Crystal record: SrLaAgGe (F-43m)

This crystal was modelled from SrLaAgSn (F-43m) by replacing Sn by Ge.

Method
We optimised the atoms and lattice with plane-wave r2SCAN in our DFT code, keeping the symmetry. For comparison we relaxed it with the hybrid HSE06 (our DFT code).

Computing times, on virtual CPUs of a shared AMD EPYC server
Method | k-points | One run
r2SCAN (our DFT code) | 9×9×9 | 29 s on 1 CPU
r2SCAN-L (VASP) | 9×9×9 | not given
LAK (VASP) | 9×9×9 | not given
HSE06 (our DFT code) | 7×7×7 | 42 s on 4 CPUs
One run is the wall time to compute the 4-atom cell from scratch, at fixed geometry with those k-points, plus any analysis of its bands, orbitals and charges, which differs between methods.

The plasma energy is the unscreened one, from the bands' slopes on the Fermi surface, which was sampled on a fine grid of its own, and not on the k-mesh. It is not the plasmon's energy, which is shifted by transitions between bands. Among metals that have been measured, Drude fits to optical data mostly come within 10% of such values for simple and noble metals. They are up to about 40% lower for transition metals and their compounds, and lower still for strongly correlated ones. The resistivity is only the part that phonons cause in a perfect, ordered crystal, by the Boltzmann equation with harmonic phonons and no thermal expansion. In tests, half of 74 compounds measured 1.1 to 2 times r2SCAN's value, or 1.2 to 2.1 times PBEsol's, in part from their defects. A quarter measured more, carbides often several times as much, and a few about a third less than was computed. HSE06 tends to make a metal's bands too wide and its moments too large, so a GGA is often nearer to measurement.

Properties
Method | Formation energy (eV/atom) | Volume per atom (Å³) | Resistivity from phonons at 300 K (mean over directions), in μΩ cm | Drude plasma energy (mean over directions), in eV
r2SCAN | −0.555 | 27.63 | 27.8 | 2.17
HSE06 | −0.518 | 27.89 | n/a | n/a

It has no band gap in r2SCAN. It has none in HSE06 either. With a finer grid through the Fermi surface, r2SCAN gives a Drude plasma energy (mean over directions) of 2.22 eV.

Stability
At 0 K, r2SCAN finds no imaginary vibration in a supercell of 32 atoms.

Structure
The crystal is cubic (F-43m). Its primitive cell in POSCAR format:
SrLaAgGe
1.0
0 3.8089 3.8089
3.8089 0 3.8089
3.8089 3.8089 0
Sr Ag Ge La
1 1 1 1
Direct
0 0 0
0.75 0.75 0.75
0.25 0.25 0.25
0.5 0.5 0.5